Relaxed structures: Ga6Se5S

A uniaxial stress strained Ga6Se5S along [1-100]. Positive strain is tensile. The atoms and the rest of the lattice relaxed, so that the only stress is the imposed one.

Ga6Se5S (P3m1), relaxed in LDA (GPAW):
{"group": "P3m1", "cell": {"a": 3.699, "c": 23.273}, "sites": [["Ga", "1a", 0, 0, 0.0548], ["Ga", "1a", 0, 0, 0.9512], ["Ga", "1b", "1/3", "2/3", 0.6145], ["Ga", "1b", "1/3", "2/3", 0.7181], ["Ga", "1c", "2/3", "1/3", 0.2777], ["Ga", "1c", "2/3", "1/3", 0.3815], ["S", "1b", "1/3", "2/3", 0.2339], ["Se", "1a", 0, 0, 0.5636], ["Se", "1a", 0, 0, 0.7688], ["Se", "1b", "1/3", "2/3", 0.4322], ["Se", "1c", "2/3", "1/3", 0.1054], ["Se", "1c", "2/3", "1/3", 0.9003]]}

Ga6Se5S (P3m1), +0.8% uniaxial strain along [1-100], relaxed in r2SCAN+D3(BJ) (our DFT code):
{"group": "Cm", "cell": {"a": 6.508, "b": 3.72, "c": 23.907, "beta": 90.15}, "sites": [["Ga", "2a", 0.0001, 0, 0.9522], ["Ga", "2a", 0.001, 0, 0.0538], ["Ga", "2a", 0.1667, 0.5, 0.6155], ["Ga", "2a", 0.1677, 0.5, 0.7171], ["Ga", "2a", 0.3329, 0, 0.2786], ["Ga", "2a", 0.3344, 0, 0.3805], ["S", "2a", 0.1652, 0.5, 0.2371], ["Se", "2a", 0.0005, 0, 0.7656], ["Se", "2a", 0.1672, 0.5, 0.4289], ["Se", "2a", 0.3319, 0, 0.9036], ["Se", "2a", 0.3338, 0, 0.1023], ["Se", "2a", 0.4986, 0.5, 0.5668]]}

Ga6Se5S (P3m1), +0.8% uniaxial strain along [1-100], relaxed in rVV10 (our DFT code):
{"group": "Cm", "cell": {"a": 6.666, "b": 3.811, "c": 23.777, "beta": 90.17}, "sites": [["Ga", "2a", 0.001, 0, 0.0552], ["Ga", "2a", 0.1666, 0.5, 0.6141], ["Ga", "2a", 0.1677, 0.5, 0.7183], ["Ga", "2a", 0.3329, 0, 0.2772], ["Ga", "2a", 0.3345, 0, 0.3816], ["Ga", "2a", 0.4999, 0.5, 0.951], ["S", "2a", 0.1652, 0.5, 0.2349], ["Se", "2a", 0.0006, 0, 0.7681], ["Se", "2a", 0.1674, 0.5, 0.4313], ["Se", "2a", 0.3318, 0, 0.9011], ["Se", "2a", 0.3339, 0, 0.1048], ["Se", "2a", 0.4985, 0.5, 0.5642]]}

Ga6Se5S (P3m1), +0.8% uniaxial strain along [1-100], relaxed in HSE06+D3(BJ) (our DFT code):
{"group": "Cm", "cell": {"a": 6.462, "b": 3.694, "c": 23.326, "beta": 90.15}, "sites": [["Ga", "2a", 0, 0, 0.9507], ["Ga", "2a", 0.001, 0, 0.0548], ["Ga", "2a", 0.1667, 0.5, 0.6142], ["Ga", "2a", 0.1677, 0.5, 0.7183], ["Ga", "2a", 0.333, 0, 0.2776], ["Ga", "2a", 0.3345, 0, 0.382], ["S", "2a", 0.1652, 0.5, 0.235], ["Se", "2a", 0.0005, 0, 0.7682], ["Se", "2a", 0.1672, 0.5, 0.4318], ["Se", "2a", 0.3318, 0, 0.9007], ["Se", "2a", 0.3338, 0, 0.1045], ["Se", "2a", 0.4985, 0.5, 0.5643]]}

Ga6Se5S (P3m1), +1.6% uniaxial strain along [1-100], relaxed in r2SCAN+D3(BJ) (our DFT code):
{"group": "Cm", "cell": {"a": 6.559, "b": 3.714, "c": 23.858, "beta": 90.28}, "sites": [["Ga", "2a", 0.0001, 0, 0.9521], ["Ga", "2a", 0.0019, 0, 0.054], ["Ga", "2a", 0.1668, 0.5, 0.6153], ["Ga", "2a", 0.1686, 0.5, 0.7172], ["Ga", "2a", 0.3326, 0, 0.2785], ["Ga", "2a", 0.3354, 0, 0.3806], ["S", "2a", 0.164, 0.5, 0.2371], ["Se", "2a", 0.0008, 0, 0.7656], ["Se", "2a", 0.1676, 0.5, 0.4289], ["Se", "2a", 0.3307, 0, 0.9036], ["Se", "2a", 0.3342, 0, 0.1023], ["Se", "2a", 0.4974, 0.5, 0.5668]]}

Ga6Se5S (P3m1), +1.6% uniaxial strain along [1-100], relaxed in rVV10 (our DFT code):
{"group": "Cm", "cell": {"a": 6.719, "b": 3.805, "c": 23.721, "beta": 90.32}, "sites": [["Ga", "2a", 0.002, 0, 0.0554], ["Ga", "2a", 0.1666, 0.5, 0.614], ["Ga", "2a", 0.1686, 0.5, 0.7185], ["Ga", "2a", 0.3324, 0, 0.2771], ["Ga", "2a", 0.3355, 0, 0.3817], ["Ga", "2a", 0.4999, 0.5, 0.9509], ["S", "2a", 0.1639, 0.5, 0.2349], ["Se", "2a", 0.0011, 0, 0.7681], ["Se", "2a", 0.168, 0.5, 0.4313], ["Se", "2a", 0.3305, 0, 0.9011], ["Se", "2a", 0.3345, 0, 0.1049], ["Se", "2a", 0.4971, 0.5, 0.5642]]}

Ga6Se5S (P3m1), +1.6% uniaxial strain along [1-100], relaxed in HSE06+D3(BJ) (our DFT code):
{"group": "Cm", "cell": {"a": 6.513, "b": 3.688, "c": 23.281, "beta": 90.29}, "sites": [["Ga", "2a", 0.0001, 0, 0.9506], ["Ga", "2a", 0.002, 0, 0.0549], ["Ga", "2a", 0.1668, 0.5, 0.6141], ["Ga", "2a", 0.1687, 0.5, 0.7184], ["Ga", "2a", 0.3327, 0, 0.2775], ["Ga", "2a", 0.3356, 0, 0.382], ["S", "2a", 0.1638, 0.5, 0.235], ["Se", "2a", 0.0009, 0, 0.7681], ["Se", "2a", 0.1677, 0.5, 0.4317], ["Se", "2a", 0.3304, 0, 0.9008], ["Se", "2a", 0.3342, 0, 0.1045], ["Se", "2a", 0.4971, 0.5, 0.5643]]}

Ga6Se5S (P3m1), +2.4% uniaxial strain along [1-100], relaxed in r2SCAN+D3(BJ) (our DFT code):
{"group": "Cm", "cell": {"a": 6.611, "b": 3.708, "c": 23.806, "beta": 90.39}, "sites": [["Ga", "2a", 0.0002, 0, 0.952], ["Ga", "2a", 0.0028, 0, 0.0541], ["Ga", "2a", 0.1669, 0.5, 0.6152], ["Ga", "2a", 0.1695, 0.5, 0.7173], ["Ga", "2a", 0.3321, 0, 0.2783], ["Ga", "2a", 0.3362, 0, 0.3807], ["S", "2a", 0.1627, 0.5, 0.2371], ["Se", "2a", 0.0013, 0, 0.7655], ["Se", "2a", 0.1679, 0.5, 0.4289], ["Se", "2a", 0.3296, 0, 0.9037], ["Se", "2a", 0.3345, 0, 0.1023], ["Se", "2a", 0.4963, 0.5, 0.5668]]}

Ga6Se5S (P3m1), +2.4% uniaxial strain along [1-100], relaxed in rVV10 (our DFT code):
{"group": "Cm", "cell": {"a": 6.772, "b": 3.799, "c": 23.663, "beta": 90.43}, "sites": [["Ga", "2a", 0.0001, 0, 0.9508], ["Ga", "2a", 0.0029, 0, 0.0555], ["Ga", "2a", 0.1667, 0.5, 0.6139], ["Ga", "2a", 0.1695, 0.5, 0.7186], ["Ga", "2a", 0.3318, 0, 0.2769], ["Ga", "2a", 0.3363, 0, 0.3818], ["S", "2a", 0.1626, 0.5, 0.2349], ["Se", "2a", 0.0016, 0, 0.7681], ["Se", "2a", 0.1682, 0.5, 0.4313], ["Se", "2a", 0.3295, 0, 0.9011], ["Se", "2a", 0.3349, 0, 0.1049], ["Se", "2a", 0.4961, 0.5, 0.5642]]}

Ga6Se5S (P3m1), +2.4% uniaxial strain along [1-100], relaxed in LDA (GPAW):
{"group": "Cm", "cell": {"a": 6.561, "b": 3.68, "c": 23.086, "beta": 90.43}, "sites": [["Ga", "2a", 0.0002, 0, 0.9508], ["Ga", "2a", 0.0029, 0, 0.0553], ["Ga", "2a", 0.1668, 0.5, 0.614], ["Ga", "2a", 0.1696, 0.5, 0.7185], ["Ga", "2a", 0.3326, 0, 0.2772], ["Ga", "2a", 0.3366, 0, 0.3819], ["S", "2a", 0.1624, 0.5, 0.2338], ["Se", "2a", 0.0012, 0, 0.7689], ["Se", "2a", 0.1682, 0.5, 0.4322], ["Se", "2a", 0.3291, 0, 0.9003], ["Se", "2a", 0.3346, 0, 0.1056], ["Se", "2a", 0.4958, 0.5, 0.5635]]}

Ga6Se5S (P3m1), +2.4% uniaxial strain along [1-100], relaxed in HSE06+D3(BJ) (our DFT code):
{"group": "Cm", "cell": {"a": 6.565, "b": 3.682, "c": 23.228, "beta": 90.42}, "sites": [["Ga", "2a", 0.0002, 0, 0.9505], ["Ga", "2a", 0.0029, 0, 0.055], ["Ga", "2a", 0.1669, 0.5, 0.614], ["Ga", "2a", 0.1696, 0.5, 0.7186], ["Ga", "2a", 0.3324, 0, 0.2773], ["Ga", "2a", 0.3366, 0, 0.3821], ["S", "2a", 0.1625, 0.5, 0.2351], ["Se", "2a", 0.0012, 0, 0.7681], ["Se", "2a", 0.1681, 0.5, 0.4317], ["Se", "2a", 0.3292, 0, 0.9008], ["Se", "2a", 0.3345, 0, 0.1045], ["Se", "2a", 0.4959, 0.5, 0.5643]]}

Ga6Se5S (P3m1), +2.4% uniaxial strain along [1-100], other dimensions held, relaxed in r2SCAN+D3(BJ) (our DFT code):
{"group": "Cm", "cell": {"a": 6.611, "b": 3.727, "c": 23.954, "beta": 90.0}, "sites": [["Ga", "2a", 0.0008, 0, 0.0476], ["Ga", "2a", 0.0012, 0, 0.9461], ["Ga", "2a", 0.1677, 0.5, 0.3846], ["Ga", "2a", 0.1681, 0.5, 0.283], ["Ga", "2a", 0.3333, 0, 0.7214], ["Ga", "2a", 0.3351, 0, 0.6197], ["S", "2a", 0.1653, 0.5, 0.7623], ["Se", "2a", 0.1662, 0.5, 0.5719], ["Se", "2a", 0.3318, 0, 0.0956], ["Se", "2a", 0.3324, 0, 0.8983], ["Se", "2a", 0.4988, 0.5, 0.4325], ["Se", "2a", 0.4993, 0.5, 0.2351]]}

Ga6Se5S (P3m1), +2.4% uniaxial strain along [1-100], other dimensions held, relaxed in rVV10 (our DFT code):
{"group": "Cm", "cell": {"a": 6.772, "b": 3.818, "c": 23.829, "beta": 90.0}, "sites": [["Ga", "2a", 0.0009, 0, 0.0489], ["Ga", "2a", 0.0016, 0, 0.9447], ["Ga", "2a", 0.1674, 0.5, 0.3859], ["Ga", "2a", 0.1681, 0.5, 0.2817], ["Ga", "2a", 0.3329, 0, 0.7228], ["Ga", "2a", 0.3349, 0, 0.6184], ["S", "2a", 0.1651, 0.5, 0.7644], ["Se", "2a", 0.1661, 0.5, 0.5693], ["Se", "2a", 0.3321, 0, 0.0982], ["Se", "2a", 0.3329, 0, 0.8958], ["Se", "2a", 0.4986, 0.5, 0.4352], ["Se", "2a", 0.4994, 0.5, 0.2326]]}

Ga6Se5S (P3m1), +2.4% uniaxial strain along [1-100], other dimensions held, relaxed in HSE06+D3(BJ) (our DFT code):
{"group": "Cm", "cell": {"a": 6.565, "b": 3.701, "c": 23.369, "beta": 90.0}, "sites": [["Ga", "2a", 0.0012, 0, 0.0493], ["Ga", "2a", 0.002, 0, 0.9452], ["Ga", "2a", 0.1675, 0.5, 0.3858], ["Ga", "2a", 0.1683, 0.5, 0.2817], ["Ga", "2a", 0.3329, 0, 0.7224], ["Ga", "2a", 0.335, 0, 0.618], ["S", "2a", 0.1646, 0.5, 0.7643], ["Se", "2a", 0.1659, 0.5, 0.5689], ["Se", "2a", 0.3321, 0, 0.0986], ["Se", "2a", 0.333, 0, 0.8961], ["Se", "2a", 0.4983, 0.5, 0.4351], ["Se", "2a", 0.4993, 0.5, 0.2325]]}
